Tetragonal TiNbCu3 from first principles

The starting structure is that of Ti2Cu3 (I4/mmm), with half of the Ti replaced by Nb in one ordered arrangement.

Structure relaxed by PBEsol in the program VASP. Relaxed separately: the machine-learned potential PET-OMat-S.

Computing times, on virtual CPUs of a shared AMD EPYC server
Method | k-points | One run
PBEsol (VASP) | 11×11×11 | 3 min on 4 CPUs
PET-OMat-S | n/a | under 1 s on 1 CPU
One run is the wall time to compute the 5-atom cell from scratch, at fixed geometry with those k-points, plus any analysis of its bands, orbitals and charges, which differs between methods.

A machine-learned potential finds that this structure, once disturbed, distorts and gains at least 9 meV per atom. The density of states is a broadened average over interpolated bands, and can be 20% or more from the value at the Fermi level itself. The spins were started parallel, and another order may lie lower. The k-mesh alone can make changes of about 3% in the density of states, so its trend here is hardly resolved.

The crystal is tetragonal (I4mm). Its primitive cell in extended XYZ format, in Å:
5
Lattice="2.1741 0 2.1741 2.1741 0 -2.1741 0 7.2215 2.1741" pbc="T T T"
Ti 2.174 1.502 0
Cu 2.174 2.93 2.174
Cu 2.174 4.15 0
Cu 2.174 0.161 2.174
Nb 2.174 5.701 2.174

Property | PBEsol | PET-OMat-S
Formation energy (eV/atom) | 0.017 | 0.021
Spin moment per atom (μB) | 0.04 | n/a
Volume per atom (Å³) | 13.65 | 14.23
Bulk modulus (GPa) | n/a | 145
Density of states at E_F (states/eV per atom) | 0.61 | n/a

It has no band gap in PBEsol, and the states at the Fermi level are mainly Ti d and Nb d.

At 0 K, PET-OMat-S finds it unstable, with imaginary vibration in a supercell of 80 atoms (down to 48i cm⁻¹).